Relaxed structures: CdZn2In2O6

In CdZn2In2O6, every Cd atom was replaced by Mg or Hg. Each began in the structure of CdZn2In2O6, and the atoms and the lattice relaxed within its symmetry.

CdZn2In2O6 (R3m), relaxed in HSE06:
{"group": "R3m", "cell": {"a": 3.447, "c": 43.17}, "sites": [["Cd", "3a", 0, 0, 0.1302], ["In", "3a", 0, 0, 0.8666], ["In", "3a", 0, 0, 0.9976], ["O", "3a", 0, 0, 0.0794], ["O", "3a", 0, 0, 0.2012], ["O", "3a", 0, 0, 0.308], ["O", "3a", 0, 0, 0.6879], ["O", "3a", 0, 0, 0.8166], ["O", "3a", 0, 0, 0.9172], ["Zn", "3a", 0, 0, 0.2624], ["Zn", "3a", 0, 0, 0.7329]]}

CdZn2In2O6 (R3m), relaxed in PBEsol:
{"group": "R3m", "cell": {"a": 3.448, "c": 42.957}, "sites": [["Cd", "3a", 0, 0, 0.8702], ["In", "3a", 0, 0, 0.0025], ["In", "3a", 0, 0, 0.1334], ["O", "3a", 0, 0, 0.0824], ["O", "3a", 0, 0, 0.1835], ["O", "3a", 0, 0, 0.3119], ["O", "3a", 0, 0, 0.6922], ["O", "3a", 0, 0, 0.7982], ["O", "3a", 0, 0, 0.921], ["Zn", "3a", 0, 0, 0.267], ["Zn", "3a", 0, 0, 0.7378]]}

CdZn2In2O6 (R3m), relaxed in r2SCAN:
{"group": "R3m", "cell": {"a": 3.449, "c": 43.064}, "sites": [["Cd", "3a", 0, 0, 0.8701], ["In", "3a", 0, 0, 0.0025], ["In", "3a", 0, 0, 0.1332], ["O", "3a", 0, 0, 0.0824], ["O", "3a", 0, 0, 0.1833], ["O", "3a", 0, 0, 0.312], ["O", "3a", 0, 0, 0.6921], ["O", "3a", 0, 0, 0.7984], ["O", "3a", 0, 0, 0.921], ["Zn", "3a", 0, 0, 0.2671], ["Zn", "3a", 0, 0, 0.7377]]}

MgZn2In2O6 (R3m), relaxed in HSE06:
{"group": "R3m", "cell": {"a": 3.414, "c": 41.579}, "sites": [["In", "3a", 0, 0, 0.0011], ["In", "3a", 0, 0, 0.8627], ["Mg", "3a", 0, 0, 0.1324], ["O", "3a", 0, 0, 0.0847], ["O", "3a", 0, 0, 0.1925], ["O", "3a", 0, 0, 0.309], ["O", "3a", 0, 0, 0.6913], ["O", "3a", 0, 0, 0.8101], ["O", "3a", 0, 0, 0.9144], ["Zn", "3a", 0, 0, 0.2626], ["Zn", "3a", 0, 0, 0.7392]]}

MgZn2In2O6 (R3m), relaxed in PBEsol:
{"group": "R3m", "cell": {"a": 3.419, "c": 41.374}, "sites": [["In", "3a", 0, 0, 0.1371], ["In", "3a", 0, 0, 0.9985], ["Mg", "3a", 0, 0, 0.8674], ["O", "3a", 0, 0, 0.0852], ["O", "3a", 0, 0, 0.1904], ["O", "3a", 0, 0, 0.3083], ["O", "3a", 0, 0, 0.691], ["O", "3a", 0, 0, 0.8089], ["O", "3a", 0, 0, 0.9156], ["Zn", "3a", 0, 0, 0.2603], ["Zn", "3a", 0, 0, 0.7372]]}

MgZn2In2O6 (R3m), relaxed in r2SCAN:
{"group": "R3m", "cell": {"a": 3.417, "c": 41.418}, "sites": [["In", "3a", 0, 0, 0.1373], ["In", "3a", 0, 0, 0.9986], ["Mg", "3a", 0, 0, 0.8675], ["O", "3a", 0, 0, 0.0854], ["O", "3a", 0, 0, 0.1904], ["O", "3a", 0, 0, 0.3083], ["O", "3a", 0, 0, 0.691], ["O", "3a", 0, 0, 0.8084], ["O", "3a", 0, 0, 0.9154], ["Zn", "3a", 0, 0, 0.2604], ["Zn", "3a", 0, 0, 0.7373]]}

HgZn2In2O6 (R3m), relaxed in PBEsol:
{"group": "R3m", "cell": {"a": 3.444, "c": 43.606}, "sites": [["Hg", "3a", 0, 0, 0.8723], ["In", "3a", 0, 0, 0.0036], ["In", "3a", 0, 0, 0.1322], ["O", "3a", 0, 0, 0.0813], ["O", "3a", 0, 0, 0.1811], ["O", "3a", 0, 0, 0.3128], ["O", "3a", 0, 0, 0.6924], ["O", "3a", 0, 0, 0.7948], ["O", "3a", 0, 0, 0.9228], ["Zn", "3a", 0, 0, 0.2688], ["Zn", "3a", 0, 0, 0.7379]]}

HgZn2In2O6 (R3m), relaxed in r2SCAN:
{"group": "R3m", "cell": {"a": 3.445, "c": 43.709}, "sites": [["Hg", "3a", 0, 0, 0.8722], ["In", "3a", 0, 0, 0.0036], ["In", "3a", 0, 0, 0.132], ["O", "3a", 0, 0, 0.0814], ["O", "3a", 0, 0, 0.1808], ["O", "3a", 0, 0, 0.3128], ["O", "3a", 0, 0, 0.6923], ["O", "3a", 0, 0, 0.7953], ["O", "3a", 0, 0, 0.9229], ["Zn", "3a", 0, 0, 0.2689], ["Zn", "3a", 0, 0, 0.7377]]}

MgZn2In2O6 (R3m), held on the lattice of CdZn2In2O6, relaxed in HSE06:
{"group": "R3m", "cell": {"a": 3.447, "c": 43.168}, "sites": [["In", "3a", 0, 0, 0.137], ["In", "3a", 0, 0, 0.9997], ["Mg", "3a", 0, 0, 0.8679], ["O", "3a", 0, 0, 0.0857], ["O", "3a", 0, 0, 0.1888], ["O", "3a", 0, 0, 0.3092], ["O", "3a", 0, 0, 0.6913], ["O", "3a", 0, 0, 0.8059], ["O", "3a", 0, 0, 0.9151], ["Zn", "3a", 0, 0, 0.2621], ["Zn", "3a", 0, 0, 0.7373]]}

MgZn2In2O6 (R3m), held on the lattice of CdZn2In2O6, relaxed in PBEsol:
{"group": "R3m", "cell": {"a": 3.448, "c": 42.957}, "sites": [["In", "3a", 0, 0, 0.1368], ["In", "3a", 0, 0, 0.9994], ["Mg", "3a", 0, 0, 0.8676], ["O", "3a", 0, 0, 0.0854], ["O", "3a", 0, 0, 0.1892], ["O", "3a", 0, 0, 0.3088], ["O", "3a", 0, 0, 0.6914], ["O", "3a", 0, 0, 0.8072], ["O", "3a", 0, 0, 0.9153], ["Zn", "3a", 0, 0, 0.2617], ["Zn", "3a", 0, 0, 0.7371]]}

MgZn2In2O6 (R3m), held on the lattice of CdZn2In2O6, relaxed in r2SCAN:
{"group": "R3m", "cell": {"a": 3.449, "c": 43.064}, "sites": [["In", "3a", 0, 0, 0.0005], ["In", "3a", 0, 0, 0.8631], ["Mg", "3a", 0, 0, 0.1321], ["O", "3a", 0, 0, 0.0848], ["O", "3a", 0, 0, 0.1936], ["O", "3a", 0, 0, 0.3086], ["O", "3a", 0, 0, 0.6911], ["O", "3a", 0, 0, 0.8109], ["O", "3a", 0, 0, 0.9145], ["Zn", "3a", 0, 0, 0.2628], ["Zn", "3a", 0, 0, 0.7381]]}
